Relaxed structures from a DFT study of P on O's site in Nb2O5 (C2/c)

They can include metastable forms and reference structures, such as a clean host or a free molecule. Learned potentials proposed many of the starting structures, and made any amorphous part.

A periodic cell (Nb20O49P, net moment 1 μB), relaxed in HSE06:
70
Lattice="6.3972 -7.3394 0.0298 -7.8231 -2.4465 5.3619 -4.9713 -7.3394 -5.4214" pbc="T T T"
P -5.518 -7.688 -4.137
Nb -0.829 -13.357 -4.046
Nb -3.565 -11.048 -4.036
Nb -3.572 -6.214 -4.038
O -1.718 -10.169 -3.386
O -1.91 -14.961 -3.333
O 2.14 -12.017 -2.777
O -4.187 -9.682 -2.739
O -7.124 -9.98 -2.645
O -0.742 -7.605 -2.578
O -0.648 -12.528 -2.495
O -3.194 -11.983 -2.028
O 3.19 -9.432 -1.996
O -3.198 -7.002 -2.012
Nb -7.865 -8.532 -1.375
Nb -4.289 -8.477 -1.389
Nb 2.166 -6.08 -1.383
Nb -1.426 -6.032 -1.387
O 0.36 -5.437 -1.383
Nb -4.253 -13.472 -1.328
O -6.035 -12.768 -1.343
Nb -1.457 -10.97 -1.342
Nb 2.151 -10.964 -1.346
O 0.356 -10.34 -1.336
O -6.076 -7.884 -1.223
O -8.817 -11.936 -0.756
O 3.91 -7.002 -0.777
O -2.43 -9.428 -0.697
O -2.377 -4.455 -0.692
O -2.475 -14.361 -0.65
O -4.919 -10.038 -0.155
O 1.442 -7.6 -0.153
O -4.98 -14.966 -0.121
O -4.885 -5.114 -0.113
O 1.46 -2.7 -0.091
O -7.856 -14.424 0.101
O -1.473 -11.945 0.149
O -7.846 -9.547 0.075
O -1.452 -7.015 0.11
O -1.095 -1.634 0.362
O -10.264 -10.195 0.598
O -3.959 -7.659 0.622
O -3.843 -2.717 0.627
O -3.947 -12.566 0.703
O 2.383 -5.258 0.661
O -6.753 -11.692 1.29
Nb -8.598 -11.048 1.311
Nb -5.006 -11.037 1.307
O -0.353 -9.199 1.325
Nb -2.106 -8.548 1.268
O -6.77 -6.759 1.302
Nb -4.994 -6.166 1.33
Nb -8.598 -6.144 1.32
O -0.398 -4.283 1.282
Nb -2.221 -3.719 1.346
Nb 1.48 -8.529 1.357
O -3.131 -10.092 2.003
O -9.526 -7.67 1.982
O -3.123 -5.197 2.024
O -5.676 -9.517 2.495
O 0.642 -7.09 2.602
O -5.614 -4.662 2.562
O -2.177 -7.569 2.768
O -8.582 -5.181 2.849
O -4.661 -7.012 3.326
O -4.669 -2.145 3.369
Nb -2.857 -10.876 3.847
O -1.058 -10.32 3.876
Nb -2.832 -6.091 4.028
Nb -5.65 -3.645 4.038

A periodic cell (Nb20O49P, charge -1), relaxed in HSE06:
70
Lattice="6.3972 -7.3394 0.0298 -7.8231 -2.4465 5.3619 -4.9713 -7.3394 -5.4214" pbc="T T T"
Nb -0.79 -13.431 -4.078
P -5.333 -7.476 -4.081
Nb -3.547 -11.028 -4.038
Nb -3.47 -6.098 -4.027
O -1.874 -14.973 -3.363
O -1.727 -10.117 -3.397
O 2.188 -11.967 -2.808
O -7.128 -9.976 -2.675
O -4.202 -9.648 -2.721
O -0.712 -12.474 -2.566
O -0.705 -7.601 -2.569
O -3.207 -11.944 -2.031
O 3.146 -9.426 -2.002
O -3.151 -7.013 -1.991
Nb -4.25 -13.433 -1.351
O -6.045 -12.764 -1.366
Nb -1.439 -10.964 -1.373
O 0.365 -10.331 -1.358
Nb -7.845 -8.515 -1.398
Nb -4.253 -8.473 -1.368
Nb 2.141 -6.062 -1.367
Nb 2.165 -10.94 -1.333
Nb -1.424 -6.082 -1.336
O 0.356 -5.411 -1.342
O -6.059 -7.886 -1.246
O -2.457 -14.348 -0.676
O -8.832 -11.922 -0.743
O -2.428 -9.432 -0.688
O 3.864 -6.999 -0.716
O -2.472 -4.584 -0.698
O -4.959 -14.934 -0.154
O -4.95 -5.144 -0.15
O -4.909 -10.024 -0.131
O 1.422 -7.6 -0.14
O 1.43 -2.642 -0.064
O -1.502 -2.3 0.008
O -7.867 -14.42 0.08
O -1.452 -11.942 0.114
O -7.815 -9.54 0.052
O -1.431 -7.059 0.151
O -10.223 -10.102 0.603
O -3.942 -7.659 0.645
O -3.975 -2.776 0.649
O -3.95 -12.56 0.679
O 2.366 -5.205 0.657
O -6.745 -11.67 1.29
Nb -8.566 -11.02 1.299
Nb -4.967 -11.029 1.332
O -0.365 -9.22 1.346
Nb -2.144 -8.608 1.325
O -6.748 -6.752 1.332
Nb -8.55 -6.112 1.315
Nb -4.954 -6.134 1.325
Nb -2.163 -3.699 1.307
Nb 1.454 -8.559 1.355
O -0.373 -4.336 1.35
O -3.164 -10.107 2.028
O -9.476 -7.655 2.008
O -3.149 -5.218 1.997
O -5.687 -9.504 2.517
O 0.666 -7.079 2.595
O -5.614 -4.646 2.565
O -2.176 -7.595 2.802
O -8.577 -5.106 2.774
O -4.663 -7.008 3.348
O -4.66 -2.119 3.364
O -1.032 -10.343 3.912
Nb -2.855 -6.084 4.012
Nb -5.643 -3.624 4.034
Nb -2.846 -10.909 4.051

A periodic cell (Nb20O49P, charge +4, net moment 1 μB), relaxed in HSE06:
70
Lattice="6.3972 -7.3394 0.0298 -7.8231 -2.4465 5.3619 -4.9713 -7.3394 -5.4214" pbc="T T T"
Nb -3.51 -11.088 -4.092
Nb -0.774 -13.503 -4.013
Nb -3.259 -5.987 -3.995
P -5.893 -8.684 -3.732
O -1.834 -10.085 -3.378
O -1.916 -15.012 -3.327
O -4.511 -9.21 -3.134
O -6.899 -9.692 -2.931
O 2.099 -12.078 -2.781
O -0.743 -7.591 -2.599
O -0.758 -12.513 -2.543
O -3.282 -11.827 -2.062
O 3.188 -9.497 -2.001
O -3.233 -7.001 -2
Nb -4.298 -13.385 -1.393
O -6.066 -12.765 -1.352
Nb -1.485 -10.931 -1.422
O 0.33 -10.324 -1.404
Nb -7.936 -8.489 -1.361
O -6.023 -7.881 -1.392
Nb -1.321 -6.16 -1.379
Nb 2.191 -6.114 -1.352
Nb 2.096 -10.957 -1.347
O 0.404 -5.444 -1.345
Nb -4.232 -8.374 -1.137
O -2.457 -14.323 -0.669
O -8.856 -11.929 -0.672
O -2.476 -9.418 -0.724
O 3.977 -7.059 -0.665
O -2.358 -4.533 -0.694
O -4.944 -10.062 -0.189
O -4.944 -14.929 -0.125
O 1.463 -7.62 -0.142
O -4.888 -5.114 -0.089
O 1.464 -2.729 -0.138
O -7.776 -14.506 0.123
O -1.455 -11.884 0.125
O -7.863 -9.541 0.075
O -1.417 -7.063 0.15
O -1.199 -2.034 0.267
O -10.374 -10.096 0.632
O -3.975 -7.649 0.641
O -3.873 -2.783 0.602
O -3.945 -12.547 0.678
O 2.457 -5.228 0.68
Nb -2.204 -3.901 1.14
Nb -8.503 -5.98 1.236
O -6.785 -11.712 1.309
Nb -8.557 -11.063 1.26
Nb -5.008 -11.047 1.295
Nb -2.055 -8.573 1.336
O -6.763 -6.777 1.263
O -0.341 -9.259 1.388
Nb 1.491 -8.582 1.351
Nb -5.036 -6.086 1.406
O -0.386 -4.329 1.359
O -3.129 -10.126 2.025
O -9.498 -7.645 1.96
O -3.129 -5.186 2.066
O -5.626 -9.547 2.525
O 0.67 -7.085 2.604
O -5.666 -4.626 2.573
O -2.163 -7.593 2.805
O -8.526 -5.173 2.822
O -4.645 -7.024 3.35
O -4.573 -2.184 3.382
Nb -2.863 -10.885 3.831
O -1.089 -10.318 4.053
Nb -2.866 -6.148 4.102
Nb -5.671 -3.642 4.087

A periodic cell (Nb20O49P, charge +1, net moment 2 μB), relaxed in HSE06:
70
Lattice="6.3972 -7.3394 0.0298 -7.8231 -2.4465 5.3619 -4.9713 -7.3394 -5.4214" pbc="T T T"
P -5.549 -7.66 -4.241
Nb -3.459 -6.181 -4.059
Nb -0.98 -13.318 -4.029
Nb -3.605 -10.981 -4.016
O -1.726 -10.165 -3.369
O -1.875 -14.952 -3.344
O 2.145 -12.022 -2.783
O -4.211 -9.566 -2.768
O -7.135 -9.993 -2.638
O -0.745 -7.613 -2.573
O -0.678 -12.529 -2.48
O -3.223 -11.942 -2.035
O 3.194 -9.441 -2.013
O -3.209 -7.009 -1.993
Nb 2.159 -10.991 -1.35
Nb -7.847 -8.543 -1.372
O -6.029 -7.877 -1.352
Nb 2.15 -6.096 -1.412
Nb -1.433 -6.041 -1.378
O 0.347 -5.445 -1.393
Nb -4.238 -13.455 -1.347
O -6.039 -12.796 -1.336
Nb -1.438 -10.96 -1.334
O 0.361 -10.344 -1.329
Nb -4.246 -8.49 -1.295
O 3.894 -7.001 -0.793
O -2.47 -14.365 -0.661
O -8.819 -11.961 -0.745
O -2.421 -9.433 -0.673
O -2.38 -4.463 -0.684
O -4.921 -10.056 -0.15
O -4.975 -14.979 -0.144
O 1.444 -7.598 -0.147
O -4.875 -5.123 -0.102
O 1.442 -2.664 -0.083
O -7.837 -14.485 0.132
O -1.472 -11.955 0.149
O -7.8 -9.535 0.081
O -1.443 -7.016 0.133
O -1.128 -1.6 0.356
O -10.219 -10.198 0.576
O 2.335 -5.225 0.649
O -3.844 -2.716 0.636
O -3.946 -12.583 0.694
O -3.951 -7.667 0.661
O -6.759 -11.732 1.279
Nb -8.592 -11.059 1.319
Nb -5.022 -11.076 1.306
O -0.339 -9.219 1.334
Nb -2.086 -8.527 1.287
Nb 1.468 -8.55 1.348
O -6.759 -6.779 1.29
Nb -8.575 -6.137 1.308
O -0.41 -4.258 1.295
Nb -4.993 -6.157 1.353
Nb -2.246 -3.738 1.363
O -3.129 -10.093 1.995
O -9.525 -7.671 1.987
O -3.122 -5.221 2.051
O -5.69 -9.537 2.474
O 0.675 -7.086 2.589
O -5.619 -4.657 2.565
O -2.165 -7.588 2.801
O -8.566 -5.182 2.838
O -4.662 -7.021 3.341
O -4.653 -2.135 3.371
Nb -2.88 -10.862 3.791
O -1.067 -10.311 3.901
Nb -5.654 -3.629 4.036
Nb -2.835 -6.114 4.066

A periodic cell (Nb20O49P, charge +7), relaxed in DD-RSH-CAM:
70
Lattice="6.3972 -7.3394 0.0298 -7.8231 -2.4465 5.3619 -4.9713 -7.3394 -5.4214" pbc="T T T"
O 0.919 -13.677 -4.6
Nb -1.053 -13.609 -4.098
Nb -3.633 -10.922 -4.015
Nb -3.189 -6.087 -3.67
O -1.838 -15.052 -3.34
O -1.73 -10.09 -3.325
O 2.155 -11.961 -2.806
O -4.268 -9.5 -2.845
O -0.674 -12.553 -2.644
O -7.194 -10.029 -2.594
O -0.802 -7.523 -2.446
O -3.243 -11.927 -2.135
O 3.13 -9.455 -2.002
O -3.349 -6.994 -2.041
Nb -1.297 -11.094 -1.601
O -6.159 -7.875 -1.464
Nb -4.19 -13.37 -1.402
Nb 2.207 -6.079 -1.383
O -6.065 -12.777 -1.312
O 0.366 -10.349 -1.343
Nb -7.984 -8.586 -1.324
Nb -4.478 -8.547 -1.332
Nb 2.114 -11.126 -1.221
Nb -1.301 -6.037 -1.155
O 0.428 -5.405 -1.205
P -6.309 -15.9 -0.655
O -8.849 -11.915 -0.689
O -2.416 -9.501 -0.716
O 3.868 -7.005 -0.651
O -2.427 -4.538 -0.673
O -2.556 -14.338 -0.648
O -5.025 -15.171 -0.252
O -4.986 -10.049 -0.186
O 1.434 -7.564 -0.06
O -4.938 -5.176 -0.102
O 1.407 -2.598 -0.092
O -1.488 -11.943 0.044
O -1.436 -2.057 0.109
O -7.886 -9.511 0.161
O -1.489 -7.041 0.29
O -3.988 -7.708 0.613
O -4.008 -12.571 0.68
O -10.325 -10.077 0.731
O 2.597 -5.125 0.653
O -3.968 -2.751 0.655
Nb -2.237 -8.822 0.941
Nb -8.519 -5.918 1.189
O -6.822 -11.65 1.326
Nb -5.079 -11.059 1.297
Nb 1.318 -8.598 1.347
O -6.786 -6.77 1.293
O -0.377 -4.263 1.314
Nb -2.134 -3.469 1.253
Nb -8.602 -10.941 1.435
O -0.482 -9.213 1.397
Nb -5.035 -6.25 1.365
O -3.206 -10.058 2.013
O -9.499 -7.611 2.031
O -3.041 -5.24 2.01
O -5.683 -9.528 2.538
O 0.694 -7.095 2.615
O -5.603 -4.647 2.602
O -8.487 -5.002 2.749
O -4.568 -6.997 3.271
O -4.692 -2.134 3.415
Nb -2.85 -5.799 3.729
O -2.178 -7.728 3.833
Nb -3.111 -11.093 3.879
O -1.091 -9.945 4.145
Nb -5.601 -3.709 4.079

A periodic cell (Nb20O49P, charge +6, net moment 1 μB), relaxed in DD-RSH-CAM:
70
Lattice="6.3972 -7.3394 0.0298 -7.8231 -2.4465 5.3619 -4.9713 -7.3394 -5.4214" pbc="T T T"
Nb -1.034 -13.33 -4.118
Nb -3.627 -10.974 -4.037
O -1.725 -15.001 -3.424
O -1.838 -10.064 -3.369
P -5.941 -8.809 -3.405
O -4.488 -9.322 -3.094
O 2.136 -12.095 -2.797
O -6.967 -9.871 -2.848
O -0.796 -12.495 -2.573
O -0.75 -7.587 -2.601
O -3.298 -11.832 -2.088
O 3.197 -9.51 -1.954
O -3.233 -7.024 -2.045
O -6.007 -8.013 -1.864
Nb -1.449 -10.959 -1.472
Nb -4.26 -13.404 -1.389
O -6.059 -12.85 -1.356
Nb 2.107 -10.989 -1.369
O 0.338 -10.356 -1.43
Nb -1.302 -6.188 -1.357
Nb 2.178 -6.13 -1.425
Nb -8 -8.523 -1.35
O 0.404 -5.472 -1.329
Nb -4.087 -8.384 -1.087
O -2.506 -9.409 -0.754
O -2.422 -14.311 -0.673
O -8.817 -11.971 -0.657
O 3.94 -7.029 -0.685
O -2.353 -4.55 -0.69
O -4.965 -10.037 -0.185
O -4.893 -14.936 -0.124
O 1.491 -7.608 -0.128
O -4.858 -5.085 -0.061
O 1.472 -2.706 -0.125
O -7.763 -14.589 0.123
O -1.473 -11.842 0.102
O -7.821 -9.516 0.083
O -1.454 -7.11 0.138
O -1.243 -1.852 0.453
O -3.932 -12.537 0.649
O -10.318 -10.092 0.603
O -4.024 -7.638 0.611
O -3.858 -2.779 0.62
O 2.377 -5.211 0.704
Nb -2.284 -3.945 1.129
O -6.758 -6.713 1.25
Nb -8.508 -5.915 1.238
O -6.763 -11.682 1.304
Nb -8.536 -11.063 1.271
Nb -4.984 -11.025 1.276
Nb 1.49 -8.582 1.332
O -0.42 -4.278 1.317
O -0.303 -9.238 1.397
Nb -2.044 -8.612 1.396
Nb -10.99 -8.403 1.372
Nb -5.056 -6.034 1.438
O -9.448 -7.618 1.956
O -3.139 -10.111 2.074
O -3.121 -5.232 2.097
O -5.66 -9.548 2.481
O 0.813 -7.098 2.604
O -5.63 -4.594 2.61
O -2.149 -7.602 2.809
O -8.55 -5.126 2.821
O -4.643 -7.033 3.348
O -4.56 -2.142 3.381
Nb -2.896 -10.923 3.951
O -1.099 -10.346 4.07
Nb -2.856 -6.141 4.105
Nb -5.711 -3.624 4.126

A periodic cell (Nb20O49P, charge +5), relaxed in DD-RSH-CAM:
70
Lattice="6.3972 -7.3394 0.0298 -7.8231 -2.4465 5.3619 -4.9713 -7.3394 -5.4214" pbc="T T T"
Nb -0.971 -13.391 -4.071
Nb -3.585 -10.988 -4.045
Nb -3.193 -5.978 -3.973
P -5.892 -8.682 -3.751
O -1.867 -14.942 -3.361
O -1.848 -10.07 -3.359
O -4.517 -9.241 -3.142
O -6.914 -9.65 -2.956
O 2.13 -12.102 -2.774
O -0.782 -12.498 -2.583
O -0.754 -7.591 -2.605
O -3.285 -11.841 -2.057
O 3.185 -9.517 -2.002
O -3.231 -7.024 -2.01
Nb -4.273 -13.412 -1.376
Nb 2.095 -10.978 -1.356
Nb -1.501 -10.912 -1.422
O 0.332 -10.368 -1.418
Nb -7.919 -8.504 -1.354
O -6.01 -7.912 -1.375
Nb -1.323 -6.174 -1.361
Nb 2.185 -6.144 -1.395
O -6.07 -12.845 -1.334
O 0.401 -5.488 -1.341
Nb -4.235 -8.361 -1.112
O -2.433 -14.337 -0.667
O -8.842 -11.977 -0.657
O -2.471 -9.424 -0.712
O 3.952 -7.07 -0.694
O -2.352 -4.543 -0.663
O -4.916 -10.063 -0.176
O -4.905 -14.938 -0.1
O 1.478 -7.607 -0.12
O -4.857 -5.094 -0.055
O 1.47 -2.719 -0.115
O -7.763 -14.594 0.117
O -1.459 -11.888 0.104
O -7.859 -9.552 0.061
O -1.423 -7.079 0.149
O -1.207 -2.026 0.261
O -10.341 -10.098 0.613
O -3.965 -7.642 0.641
O -3.874 -2.759 0.609
O -3.937 -12.55 0.664
O 2.415 -5.216 0.711
Nb -2.239 -3.892 1.145
Nb -8.483 -5.963 1.218
O -6.781 -11.692 1.296
Nb -8.554 -11.06 1.271
Nb -5 -11.061 1.283
Nb -2.061 -8.572 1.343
Nb 1.474 -8.586 1.345
O -6.738 -6.735 1.279
O -0.328 -9.229 1.376
Nb -5.016 -6.067 1.425
O -0.41 -4.284 1.375
O -3.131 -10.117 2.034
O -9.463 -7.638 1.965
O -3.115 -5.177 2.104
O -5.638 -9.56 2.499
O 0.724 -7.11 2.63
O -5.633 -4.628 2.61
O -2.172 -7.59 2.792
O -8.541 -5.152 2.792
O -4.639 -7.045 3.36
O -4.551 -2.179 3.362
Nb -2.87 -10.901 3.826
O -1.084 -10.358 4.046
Nb -2.862 -6.161 4.106
Nb -5.665 -3.622 4.091

A periodic cell (Nb20O49P, charge +3), relaxed in DD-RSH-CAM:
70
Lattice="6.3972 -7.3394 0.0298 -7.8231 -2.4465 5.3619 -4.9713 -7.3394 -5.4214" pbc="T T T"
Nb -0.957 -13.423 -4.051
P -5.219 -8.075 -4.111
Nb -3.557 -11.023 -4.042
Nb -3.424 -6.093 -4.029
O -1.813 -14.994 -3.359
O -1.845 -10.097 -3.323
O -4.573 -9.108 -3.074
O 2.152 -12.06 -2.787
O -0.798 -12.517 -2.569
O -7.166 -10 -2.648
O -0.758 -7.618 -2.572
O -3.314 -11.849 -2.061
O 3.183 -9.484 -2.009
O -3.263 -7.034 -1.994
Nb -4.228 -13.44 -1.374
Nb -1.469 -10.94 -1.365
O 0.361 -10.42 -1.352
Nb -7.851 -8.576 -1.371
Nb -1.416 -6.076 -1.37
Nb 2.164 -6.148 -1.41
O 0.361 -5.504 -1.362
O -6.042 -12.891 -1.32
Nb 2.167 -11.007 -1.328
O -6.032 -7.876 -1.297
Nb -4.268 -8.403 -1.113
O -2.488 -14.378 -0.681
O -8.808 -12.016 -0.689
O -2.468 -9.441 -0.696
O 3.924 -7.042 -0.729
O -2.379 -4.505 -0.684
O -4.971 -15.038 -0.154
O -4.916 -10.09 -0.196
O 1.482 -7.602 -0.115
O -4.861 -5.108 -0.053
O 1.472 -2.65 -0.06
O -7.787 -14.601 0.133
O -1.525 -11.973 0.093
O -7.789 -9.549 0.078
O -1.469 -7.055 0.12
O -1.047 -1.661 0.306
O -10.167 -10.131 0.561
O -3.83 -2.732 0.621
O -3.978 -12.601 0.669
O -3.981 -7.654 0.657
O 2.38 -5.215 0.685
O -6.764 -11.704 1.283
Nb -5.023 -11.092 1.279
Nb -8.592 -11.035 1.314
O -0.321 -9.218 1.325
Nb -2.062 -8.547 1.309
O -6.761 -6.735 1.305
Nb -8.563 -6.124 1.254
O -0.384 -4.203 1.34
Nb 1.478 -8.579 1.353
Nb -5.014 -6.078 1.43
Nb -2.243 -3.769 1.376
O -9.533 -7.736 1.943
O -3.13 -10.103 2.007
O -3.109 -5.234 2.083
O -5.655 -9.565 2.484
O 0.737 -7.088 2.586
O -5.598 -4.646 2.612
O -2.168 -7.606 2.786
O -8.607 -5.204 2.781
O -4.651 -7.06 3.361
O -4.654 -2.136 3.373
Nb -2.886 -10.894 3.786
O -1.069 -10.357 3.875
Nb -2.853 -6.164 4.111
Nb -5.668 -3.597 4.081

A periodic cell (Nb20O49P, charge +2, net moment 1 μB), relaxed in DD-RSH-CAM:
70
Lattice="6.3972 -7.3394 0.0298 -7.8231 -2.4465 5.3619 -4.9713 -7.3394 -5.4214" pbc="T T T"
Nb -3.487 -11.122 -4.082
P -5.305 -8.115 -4.075
Nb -0.74 -13.476 -4.05
Nb -3.515 -6.113 -4.038
O -1.862 -15.035 -3.329
O -1.844 -10.115 -3.338
O -4.596 -9.081 -3.053
O 2.15 -12.021 -2.762
O -0.774 -12.545 -2.567
O -7.16 -10.005 -2.644
O -0.775 -7.608 -2.588
O -3.302 -11.857 -2.071
O 3.189 -9.463 -2.007
O -3.272 -7.015 -1.991
Nb -4.243 -13.44 -1.373
Nb -1.473 -10.964 -1.371
Nb -7.86 -8.565 -1.382
Nb -1.418 -6.054 -1.395
Nb 2.181 -6.134 -1.372
O 0.372 -5.505 -1.365
O -6.034 -12.85 -1.334
Nb 2.159 -10.987 -1.313
O 0.341 -10.41 -1.348
O -6.041 -7.878 -1.263
Nb -4.264 -8.402 -1.107
O -2.497 -14.374 -0.674
O -8.818 -11.974 -0.715
O -2.471 -9.44 -0.695
O 3.975 -7.032 -0.706
O -2.37 -4.498 -0.679
O -4.982 -15.026 -0.155
O -4.921 -10.084 -0.175
O 1.496 -7.622 -0.132
O -4.877 -5.108 -0.066
O 1.487 -2.69 -0.071
O -7.813 -14.508 0.097
O -1.537 -11.977 0.086
O -7.828 -9.546 0.074
O -1.47 -7.052 0.092
O -1.067 -1.715 0.316
O -10.218 -10.164 0.573
O -3.99 -7.642 0.647
O -3.818 -2.744 0.622
O -3.985 -12.592 0.684
O 2.416 -5.255 0.662
O -6.778 -11.688 1.283
Nb -5.04 -11.088 1.3
Nb -8.623 -11.03 1.297
Nb -2.024 -8.538 1.291
O -6.78 -6.736 1.297
Nb -8.6 -6.15 1.271
O -0.358 -4.225 1.345
O -0.313 -9.201 1.352
Nb 1.539 -8.553 1.369
Nb -5.038 -6.08 1.416
Nb -2.207 -3.767 1.367
O -3.107 -10.097 2.016
O -9.554 -7.702 1.969
O -3.11 -5.222 2.055
O -5.627 -9.565 2.52
O 0.702 -7.073 2.587
O -5.607 -4.656 2.599
O -2.161 -7.587 2.77
O -8.597 -5.203 2.789
O -4.656 -7.051 3.344
O -4.664 -2.153 3.39
Nb -2.868 -10.885 3.765
O -1.064 -10.362 3.902
Nb -2.855 -6.133 4.067
Nb -5.655 -3.622 4.087

A periodic cell (Nb20O49P, charge +1), relaxed in DD-RSH-CAM:
70
Lattice="6.3972 -7.3394 0.0298 -7.8231 -2.4465 5.3619 -4.9713 -7.3394 -5.4214" pbc="T T T"
Nb -3.394 -6.146 -4.06
Nb -0.934 -13.339 -4.032
Nb -3.597 -11.005 -4.043
P -5.529 -7.641 -4.02
O -1.707 -10.146 -3.389
O -1.923 -14.96 -3.323
O 2.156 -12.082 -2.789
O -7.151 -9.98 -2.66
O -4.17 -9.692 -2.732
O -0.753 -7.604 -2.604
O -0.676 -12.51 -2.521
O -3.191 -11.973 -2.052
O 3.2 -9.477 -1.986
O -3.188 -7.016 -1.995
Nb -4.229 -13.444 -1.36
Nb 2.169 -10.996 -1.355
Nb -1.457 -10.941 -1.357
Nb -7.881 -8.544 -1.375
Nb -4.311 -8.464 -1.409
Nb -1.427 -6.064 -1.365
Nb 2.162 -6.097 -1.391
O 0.356 -5.488 -1.394
O -6.041 -12.832 -1.329
O 0.383 -10.393 -1.344
O -6.108 -7.929 -1.171
O 3.903 -7.017 -0.775
O -2.486 -14.366 -0.656
O -8.83 -11.951 -0.738
O -2.419 -9.435 -0.699
O -2.378 -4.483 -0.692
O -4.943 -14.978 -0.132
O -4.895 -10.041 -0.149
O 1.457 -7.602 -0.132
O -4.858 -5.12 -0.099
O 1.47 -2.657 -0.081
O -7.886 -14.459 0.099
O -1.488 -11.945 0.116
O -7.9 -9.574 0.061
O -1.452 -7.026 0.123
O -1.038 -1.506 0.396
O -10.305 -10.121 0.614
O -3.961 -7.663 0.61
O 2.341 -5.237 0.644
O -3.836 -2.721 0.611
O -3.942 -12.558 0.688
O -6.739 -11.672 1.305
Nb -8.548 -11.065 1.309
Nb -4.974 -11.022 1.305
O -0.361 -9.174 1.323
Nb -2.12 -8.546 1.277
O -6.77 -6.723 1.297
Nb -4.981 -6.178 1.326
Nb -8.569 -6.09 1.293
O -0.419 -4.228 1.261
Nb 1.466 -8.543 1.354
Nb -2.256 -3.734 1.359
O -3.129 -10.091 2.03
O -9.522 -7.663 1.974
O -3.134 -5.205 2.047
O -5.661 -9.537 2.502
O -5.613 -4.666 2.549
O 0.659 -7.089 2.606
O -2.201 -7.571 2.762
O -8.588 -5.167 2.822
O -4.672 -7.027 3.319
O -4.68 -2.161 3.356
Nb -2.85 -10.874 3.875
O -1.054 -10.342 3.878
Nb -2.846 -6.117 4.044
Nb -5.648 -3.667 4.006

A periodic cell (Nb20O49P, net moment 1 μB), relaxed in DD-RSH-CAM:
70
Lattice="6.3972 -7.3394 0.0298 -7.8231 -2.4465 5.3619 -4.9713 -7.3394 -5.4214" pbc="T T T"
P -5.534 -7.665 -4.165
Nb -0.859 -13.352 -4.055
Nb -3.569 -11.032 -4.026
Nb -3.543 -6.209 -4.038
O -1.721 -10.155 -3.38
O -1.921 -14.957 -3.327
O 2.158 -12.021 -2.751
O -7.141 -9.972 -2.663
O -4.176 -9.67 -2.721
O -0.76 -7.599 -2.604
O -0.66 -12.511 -2.526
O -3.198 -11.986 -2.033
O 3.197 -9.441 -1.995
O -3.2 -7.017 -2.011
Nb -1.455 -10.976 -1.35
Nb -7.865 -8.54 -1.381
Nb -4.278 -8.488 -1.364
Nb 2.166 -6.091 -1.383
Nb -1.434 -6.041 -1.392
O 0.352 -5.481 -1.384
Nb -4.248 -13.478 -1.322
O -6.037 -12.808 -1.337
Nb 2.159 -10.974 -1.336
O 0.358 -10.375 -1.332
O -6.068 -7.925 -1.233
O -8.814 -11.953 -0.752
O 3.894 -7.011 -0.79
O -2.422 -9.44 -0.685
O -2.375 -4.465 -0.682
O -2.471 -14.37 -0.649
O -4.96 -14.953 -0.102
O -4.897 -10.037 -0.129
O 1.455 -7.596 -0.131
O -4.868 -5.108 -0.089
O 1.467 -2.689 -0.07
O -7.882 -14.437 0.081
O -1.484 -11.957 0.123
O -7.855 -9.553 0.054
O -1.466 -7.021 0.094
O -1.099 -1.596 0.348
O -10.254 -10.202 0.58
O -3.961 -7.652 0.623
O -3.838 -2.71 0.63
O -3.945 -12.557 0.7
O 2.366 -5.246 0.657
O -6.75 -11.662 1.288
Nb -8.601 -11.046 1.301
Nb -5.003 -11.035 1.32
O -0.355 -9.165 1.33
Nb -2.107 -8.539 1.264
O -6.77 -6.726 1.3
Nb -4.995 -6.16 1.339
Nb -8.601 -6.134 1.311
O -0.402 -4.234 1.286
Nb -2.234 -3.719 1.349
Nb 1.482 -8.527 1.365
O -3.129 -10.076 2.011
O -9.519 -7.654 1.991
O -3.119 -5.191 2.034
O -5.673 -9.527 2.507
O 0.656 -7.099 2.625
O -5.595 -4.675 2.581
O -2.19 -7.562 2.753
O -8.593 -5.161 2.82
O -4.667 -7.027 3.32
O -4.668 -2.158 3.367
Nb -2.856 -10.871 3.835
O -1.051 -10.355 3.868
Nb -2.836 -6.104 4.024
Nb -5.643 -3.651 4.043

A periodic cell (Nb20O49P, charge -1), relaxed in DD-RSH-CAM:
70
Lattice="6.3972 -7.3394 0.0298 -7.8231 -2.4465 5.3619 -4.9713 -7.3394 -5.4214" pbc="T T T"
Nb -0.816 -13.42 -4.086
P -5.333 -7.426 -4.087
Nb -3.542 -11.024 -4.032
Nb -3.442 -6.086 -4.021
O -1.873 -14.969 -3.358
O -1.728 -10.104 -3.388
O 2.209 -11.981 -2.783
O -7.149 -9.969 -2.694
O -4.188 -9.642 -2.709
O -0.738 -12.463 -2.592
O -0.719 -7.594 -2.592
O -3.216 -11.945 -2.033
O 3.141 -9.44 -2.009
O -3.151 -7.025 -1.992
O -6.046 -12.807 -1.361
Nb -1.444 -10.971 -1.382
O 0.365 -10.371 -1.361
Nb -7.853 -8.522 -1.401
Nb -4.248 -8.484 -1.352
Nb 2.148 -6.072 -1.362
Nb -4.243 -13.437 -1.343
Nb 2.171 -10.949 -1.329
O -6.059 -7.928 -1.253
Nb -1.431 -6.089 -1.344
O 0.355 -5.46 -1.345
O -2.451 -14.354 -0.675
O -8.828 -11.935 -0.737
O -2.421 -9.442 -0.682
O 3.859 -7.013 -0.712
O -2.465 -4.591 -0.689
O -4.934 -14.922 -0.129
O -4.891 -10.018 -0.11
O 1.433 -7.593 -0.116
O -4.931 -5.137 -0.13
O -7.831 -9.547 0.033
O 1.445 -2.636 -0.043
O -1.517 -2.297 -0.006
O -7.889 -14.434 0.056
O -1.465 -11.951 0.092
O -1.443 -7.064 0.132
O -10.224 -10.096 0.599
O -3.945 -7.649 0.641
O -3.976 -2.766 0.644
O -3.947 -12.546 0.672
O 2.356 -5.192 0.65
O -6.742 -11.634 1.287
Nb -8.569 -11.015 1.295
Nb -4.961 -11.024 1.341
Nb -2.147 -8.601 1.315
O -6.747 -6.712 1.328
Nb -8.555 -6.103 1.308
Nb -4.951 -6.126 1.333
O -0.376 -4.291 1.35
Nb -2.172 -3.695 1.303
O -0.367 -9.188 1.353
Nb 1.458 -8.554 1.361
O -3.161 -10.094 2.033
O -9.466 -7.638 2.014
O -3.149 -5.21 2.003
O -5.674 -9.512 2.533
O 0.682 -7.087 2.62
O -5.599 -4.653 2.583
O -2.192 -7.587 2.779
O -8.59 -5.097 2.755
O -4.668 -7.018 3.339
O -4.666 -2.131 3.36
O -1.03 -10.385 3.918
Nb -2.85 -10.916 4.04
Nb -2.859 -6.095 4.009
Nb -5.636 -3.633 4.041
